Cr2ZrTi2CO4 (Imm2)

Cr2ZrTi2CO4 was built from Cr2Zr3CN4 (Immm; itself made from ZrN by substitution) by replacing 66.7% of the Zr by Ti in an ordered pattern, then replacing N by O.

How was it computed?
Structure relaxed by r2SCAN in the program VASP. Relaxed separately: PBEsol (VASP).

Computing times, on virtual CPUs of a shared Intel Xeon server
Method | k-points | One run
r2SCAN (VASP) | 11×11×11 | not given
PBEsol (VASP) | 11×11×11 | not given
MS-PBEl (VASP) | 11×11×11 | not given
PBEsol+DMFT (w2dynamics) | 12×12×12 | 11 min on 16 CPUs
One run is the wall time to compute the 10-atom cell from scratch, at fixed geometry with those k-points, plus any analysis of its bands, orbitals and charges, which differs between methods. DMFT's k-points and times are for primitive cells, which can have fewer atoms, and one run covers its bands and all the iterations of its loop.

A machine-learned potential finds that this structure, once disturbed, distorts and gains at least 13 meV per atom. r2SCAN tends to overstate a metal's moments. The density of states is a broadened average over interpolated bands, and can be 20% or more from the value at the Fermi level itself. The spins were started parallel, and another order may lie lower.

Where are the atoms?
The crystal is orthorhombic (Imm2). Its primitive cell in POSCAR format:
Cr2ZrTi2CO4
1.0
-2.9825 0 0
0 4.3099 0
1.4913 -2.1549 -8.0405
C O Cr Ti Zr
1 4 2 2 1
Direct
0.001 0.001 0.0021
0.6028 0.6028 0.2055
0.4041 0.4041 0.8081
0.8035 0.8035 0.607
0.1865 0.1865 0.373
0.5883 0.0883 0.1766
0.4141 0.9141 0.8281
0.0031 0.5031 0.0062
0.2022 0.7022 0.4045
0.7944 0.2944 0.5889

What does the calculation predict?
Property | Method and value
Spin moment per atom (μB) | PBEsol gives 0.37
Density of states at E_F (states/eV per atom) | PBEsol gives 0.61

Dynamical mean-field theory (PBEsol+DMFT in w2dynamics; U = 5.7 eV and J = 0.7 eV on Cr d; U = 4.6 eV and J = 0.57 eV on Ti d; a static U of 8 eV on O p) describes the paramagnet at 600 K. Such results depend on U and J, and some true Mott insulators stay metals. The paramagnet is a bad metal, in which d electrons of Cr scatter too strongly to form quasiparticles, so it has no mass enhancement. It has unscreened d moments of up to 3.1 μB.